Relaxed structures: MgNiO2

Biaxial strain was applied to MgNiO2 in the (001) plane. Positive strain is tensile. The atoms and the rest of the lattice relaxed, so that the only stress is the imposed one.

MgNiO2 (I41/amd), spin-polarized, not the ground state, relaxed in PBEsol:
{"group": "I4_1/amd", "origin": 2, "cell": {"a": 4.164, "c": 8.375}, "sites": [["Mg", "4b", 0, 0.25, 0.375], ["Ni", "4a", 0, 0.25, 0.875], ["O", "8e", 0, 0.25, 0.1247]]}

MgNiO2 (I41/amd), -1% biaxial strain in the (001) plane, spin-polarized, not the ground state, relaxed in HSE06:
{"group": "I4_1/amd", "origin": 2, "cell": {"a": 4.153, "c": 8.422}, "sites": [["Mg", "4b", 0, 0.25, 0.375], ["Ni", "4a", 0, 0.25, 0.875], ["O", "8e", 0, 0.25, 0.1256]]}

MgNiO2 (I41/amd), -1% biaxial strain in the (001) plane, spin-polarized, not the ground state, relaxed in PBEsol:
{"group": "I4_1/amd", "origin": 2, "cell": {"a": 4.122, "c": 8.433}, "sites": [["Mg", "4b", 0, 0.25, 0.375], ["Ni", "4a", 0, 0.25, 0.875], ["O", "8e", 0, 0.25, 0.125]]}

MgNiO2 (I41/amd), -1% biaxial strain in the (001) plane, spin-polarized, not the ground state, relaxed in r2SCAN:
{"group": "I4_1/amd", "origin": 2, "cell": {"a": 4.152, "c": 8.419}, "sites": [["Mg", "4b", 0, 0.25, 0.375], ["Ni", "4a", 0, 0.25, 0.875], ["O", "8e", 0, 0.25, 0.1256]]}

MgNiO2 (I41/amd), +1% biaxial strain in the (001) plane, spin-polarized, not the ground state, relaxed in HSE06:
{"group": "I4_1/amd", "origin": 2, "cell": {"a": 4.237, "c": 8.315}, "sites": [["Mg", "4b", 0, 0.25, 0.375], ["Ni", "4a", 0, 0.25, 0.875], ["O", "8e", 0, 0.25, 0.1253]]}

MgNiO2 (I41/amd), +1% biaxial strain in the (001) plane, spin-polarized, not the ground state, relaxed in PBEsol:
{"group": "I4_1/amd", "origin": 2, "cell": {"a": 4.205, "c": 8.319}, "sites": [["Mg", "4b", 0, 0.25, 0.375], ["Ni", "4a", 0, 0.25, 0.875], ["O", "8e", 0, 0.25, 0.1244]]}

MgNiO2 (I41/amd), +1% biaxial strain in the (001) plane, spin-polarized, not the ground state, relaxed in r2SCAN:
{"group": "I4_1/amd", "origin": 2, "cell": {"a": 4.236, "c": 8.315}, "sites": [["Mg", "4b", 0, 0.25, 0.375], ["Ni", "4a", 0, 0.25, 0.875], ["O", "8e", 0, 0.25, 0.1253]]}

MgNiO2 (I41/amd), +2% biaxial strain in the (001) plane, spin-polarized, not the ground state, relaxed in HSE06:
{"group": "I4_1/amd", "origin": 2, "cell": {"a": 4.279, "c": 8.265}, "sites": [["Mg", "4b", 0, 0.25, 0.375], ["Ni", "4a", 0, 0.25, 0.875], ["O", "8e", 0, 0.25, 0.1253]]}

MgNiO2 (I41/amd), +2% biaxial strain in the (001) plane, spin-polarized, not the ground state, relaxed in PBEsol:
{"group": "I4_1/amd", "origin": 2, "cell": {"a": 4.247, "c": 8.265}, "sites": [["Mg", "4b", 0, 0.25, 0.375], ["Ni", "4a", 0, 0.25, 0.875], ["O", "8e", 0, 0.25, 0.1241]]}

MgNiO2 (I41/amd), +2% biaxial strain in the (001) plane, spin-polarized, not the ground state, relaxed in r2SCAN:
{"group": "I4_1/amd", "origin": 2, "cell": {"a": 4.278, "c": 8.266}, "sites": [["Mg", "4b", 0, 0.25, 0.375], ["Ni", "4a", 0, 0.25, 0.875], ["O", "8e", 0, 0.25, 0.1252]]}

MgNiO2 (I41/amd), +2% biaxial strain in the (001) plane, other dimensions held, spin-polarized, not the ground state, relaxed in HSE06:
{"group": "I4_1/amd", "origin": 2, "cell": {"a": 4.279, "c": 8.367}, "sites": [["Mg", "4b", 0, 0.25, 0.375], ["Ni", "4a", 0, 0.25, 0.875], ["O", "8e", 0, 0.25, 0.1251]]}

MgNiO2 (I41/amd), +2% biaxial strain in the (001) plane, other dimensions held, spin-polarized, not the ground state, relaxed in PBEsol:
{"group": "I4_1/amd", "origin": 2, "cell": {"a": 4.247, "c": 8.375}, "sites": [["Mg", "4b", 0, 0.25, 0.375], ["Ni", "4a", 0, 0.25, 0.875], ["O", "8e", 0, 0.25, 0.124]]}

MgNiO2 (I41/amd), +2% biaxial strain in the (001) plane, other dimensions held, spin-polarized, not the ground state, relaxed in r2SCAN:
{"group": "I4_1/amd", "origin": 2, "cell": {"a": 4.278, "c": 8.365}, "sites": [["Mg", "4b", 0, 0.25, 0.375], ["Ni", "4a", 0, 0.25, 0.875], ["O", "8e", 0, 0.25, 0.1251]]}
